Relaxed structures: Sr2IrGa2

In Sr2IrGa2, every Ga atom was replaced by Al or Cd. Each began in the structure of Sr2IrGa2, and the atoms and the lattice relaxed within its symmetry.

Sr2IrGa2 (C2/m), relaxed in r2SCAN (our DFT code):
{"group": "C2/m", "cell": {"a": 11.713, "b": 4.378, "c": 11.244, "beta": 117.26}, "sites": [["Ga", "4i", 0.0013, 0.5, 0.3779], ["Ga", "4i", 0.1918, 0.5, 0.0591], ["Ir", "4i", 0.2062, 0.5, 0.8379], ["Sr", "4i", 0.0061, 0, 0.1622], ["Sr", "4i", 0.1943, 0, 0.618]]}

Sr2IrGa2 (C2/m), relaxed in PBEsol (GPAW):
{"group": "C2/m", "cell": {"a": 11.539, "b": 4.346, "c": 11.169, "beta": 116.83}, "sites": [["Ga", "4i", 0.002, 0.5, 0.3791], ["Ga", "4i", 0.1872, 0.5, 0.0575], ["Ir", "4i", 0.2066, 0.5, 0.837], ["Sr", "4i", 0.005, 0, 0.1623], ["Sr", "4i", 0.1962, 0, 0.6193]]}

Sr2IrGa2 (C2/m), relaxed in GAM (VASP):
{"group": "C2/m", "cell": {"a": 12.086, "b": 4.25, "c": 11.788, "beta": 115.87}, "sites": [["Ga", "4i", 0.0076, 0.5, 0.3766], ["Ga", "4i", 0.1958, 0.5, 0.0532], ["Ir", "4i", 0.1977, 0.5, 0.8293], ["Sr", "4i", 0.0089, 0, 0.1589], ["Sr", "4i", 0.1967, 0, 0.6156]]}

Sr2IrGa2 (C2/m), relaxed in HSE06 (our DFT code):
{"group": "C2/m", "cell": {"a": 11.83, "b": 4.37, "c": 11.301, "beta": 117.23}, "sites": [["Ga", "4i", 0.0009, 0.5, 0.6227], ["Ga", "4i", 0.1947, 0.5, 0.058], ["Ir", "4i", 0.2066, 0.5, 0.8367], ["Sr", "4i", 0.0063, 0, 0.1625], ["Sr", "4i", 0.1963, 0, 0.6193]]}

Sr2IrAl2 (C2/m), relaxed in PBEsol (GPAW):
{"group": "C2/m", "cell": {"a": 11.881, "b": 4.255, "c": 11.39, "beta": 116.2}, "sites": [["Al", "4i", 0.001, 0.5, 0.3784], ["Al", "4i", 0.2037, 0.5, 0.0537], ["Ir", "4i", 0.2022, 0.5, 0.8309], ["Sr", "4i", 0.0117, 0, 0.1619], ["Sr", "4i", 0.2005, 0, 0.6211]]}

Sr2IrAl2 (C2/m), relaxed in GAM (VASP) (doubtful: it relaxed to a cell whose proportions differ from the given one's by over 8%):
{"group": "C2/m", "cell": {"a": 11.987, "b": 4.01, "c": 11.753, "beta": 114.43}, "sites": [["Al", "4i", 0.0069, 0.5, 0.3834], ["Al", "4i", 0.2021, 0.5, 0.048], ["Ir", "4i", 0.1925, 0.5, 0.8219], ["Sr", "4i", 0.0108, 0, 0.1553], ["Sr", "4i", 0.1999, 0, 0.6136]]}

Sr2IrAl2 (C2/m), relaxed in HSE06 (our DFT code):
{"group": "C2/m", "cell": {"a": 12.183, "b": 4.318, "c": 11.456, "beta": 117.35}, "sites": [["Al", "4i", 0.0039, 0.5, 0.625], ["Al", "4i", 0.2096, 0.5, 0.0541], ["Ir", "4i", 0.2064, 0.5, 0.8336], ["Sr", "4i", 0.012, 0, 0.1627], ["Sr", "4i", 0.1996, 0, 0.6199]]}

Sr2IrCd2 (C2/m), relaxed in PBEsol (GPAW):
{"group": "C2/m", "cell": {"a": 11.4, "b": 4.341, "c": 11.946, "beta": 111.98}, "sites": [["Cd", "4i", 0.018, 0.5, 0.3877], ["Cd", "4i", 0.1843, 0.5, 0.052], ["Ir", "4i", 0.1883, 0.5, 0.8174], ["Sr", "4i", 0.0033, 0, 0.1615], ["Sr", "4i", 0.2014, 0, 0.6373]]}

Sr2IrCd2 (C2/m), relaxed in GAM (VASP):
{"group": "C2/m", "cell": {"a": 11.958, "b": 4.395, "c": 12.6, "beta": 112.64}, "sites": [["Cd", "4i", 0.0328, 0.5, 0.3878], ["Cd", "4i", 0.1834, 0.5, 0.0521], ["Ir", "4i", 0.1804, 0.5, 0.8126], ["Sr", "4i", 0.0057, 0, 0.1602], ["Sr", "4i", 0.1937, 0, 0.6362]]}

Sr2IrCd2 (C2/m), relaxed in HSE06 (our DFT code):
{"group": "C2/m", "cell": {"a": 11.682, "b": 4.393, "c": 12.18, "beta": 111.82}, "sites": [["Cd", "4i", 0.0164, 0.5, 0.3859], ["Cd", "4i", 0.188, 0.5, 0.053], ["Ir", "4i", 0.1855, 0.5, 0.8171], ["Sr", "4i", 0.0011, 0, 0.1607], ["Sr", "4i", 0.2025, 0, 0.6414]]}

Sr2IrAl2 (C2/m), held on the lattice of Sr2IrGa2, relaxed in r2SCAN (our DFT code):
{"group": "C2/m", "cell": {"a": 11.712, "b": 4.377, "c": 11.243, "beta": 117.25}, "sites": [["Al", "4i", 0.0007, 0.5, 0.6226], ["Al", "4i", 0.2035, 0.5, 0.0545], ["Ir", "4i", 0.2078, 0.5, 0.8351], ["Sr", "4i", 0.0137, 0, 0.1637], ["Sr", "4i", 0.1987, 0, 0.6187]]}

Sr2IrAl2 (C2/m), held on the lattice of Sr2IrGa2, relaxed in PBEsol (GPAW):
{"group": "C2/m", "cell": {"a": 11.54, "b": 4.345, "c": 11.17, "beta": 116.8}, "sites": [["Al", "4i", 0.0003, 0.5, 0.3784], ["Al", "4i", 0.1982, 0.5, 0.0538], ["Ir", "4i", 0.2076, 0.5, 0.8345], ["Sr", "4i", 0.0121, 0, 0.1635], ["Sr", "4i", 0.1994, 0, 0.6191]]}

Sr2IrAl2 (C2/m), held on the lattice of Sr2IrGa2, relaxed in GAM (VASP):
{"group": "C2/m", "cell": {"a": 12.081, "b": 4.253, "c": 11.786, "beta": 115.87}, "sites": [["Al", "4i", 0.0029, 0.5, 0.3821], ["Al", "4i", 0.2064, 0.5, 0.05], ["Ir", "4i", 0.1974, 0.5, 0.8274], ["Sr", "4i", 0.0088, 0, 0.1591], ["Sr", "4i", 0.1966, 0, 0.6139]]}

Sr2IrAl2 (C2/m), held on the lattice of Sr2IrGa2, relaxed in HSE06 (our DFT code):
{"group": "C2/m", "cell": {"a": 11.829, "b": 4.37, "c": 11.301, "beta": 117.23}, "sites": [["Al", "4i", 0.0032, 0.5, 0.6245], ["Al", "4i", 0.206, 0.5, 0.0545], ["Ir", "4i", 0.209, 0.5, 0.8355], ["Sr", "4i", 0.0133, 0, 0.1635], ["Sr", "4i", 0.1994, 0, 0.619]]}
